Relaxed structures: SbO2

The crystal structure of SbO2 was changed from C2/c to Pna21, fluorite, rutile or anatase. The composition was held, and the atoms and the lattice relaxed within each structure's symmetry.

SbO2 (Pna21), relaxed in PBEsol (Quantum ESPRESSO):
{"group": "Pna2_1", "cell": {"a": 5.479, "b": 4.842, "c": 11.794}, "sites": [["O", "4a", 0.0759, 0.1955, 0.8067], ["O", "4a", 0.15, 0.3334, 0.4051], ["O", "4a", 0.1565, 0.6997, 0.6864], ["O", "4a", 0.1845, 0.6589, 0.0923], ["Sb", "4a", 0.025, 0.9693, 0.999], ["Sb", "4a", 0.1288, 0.4983, 0.247]]}

SbO2 (Fm-3m), unstable to distortion according to a learned potential, relaxed in PBEsol (Quantum ESPRESSO):
{"group": "Fm-3m", "cell": {"a": 5.252}, "sites": [["O", "8c", 0.25, 0.25, 0.25], ["Sb", "4a", 0, 0, 0]]}

SbO2 (P42/mnm), unstable to distortion according to a learned potential, relaxed in PBEsol (Quantum ESPRESSO):
{"group": "P4_2/mnm", "cell": {"a": 4.931, "c": 3.361}, "sites": [["O", "4f", 0.194, 0.806, 0.5], ["Sb", "2a", 0, 0, 0]]}

SbO2 (I41/amd), unstable to distortion according to a learned potential, relaxed in PBEsol (Quantum ESPRESSO):
{"group": "I4_1/amd", "origin": 2, "cell": {"a": 4.119, "c": 10.979}, "sites": [["O", "8e", 0, 0.25, 0.0725], ["Sb", "4a", 0, 0.25, 0.875]]}
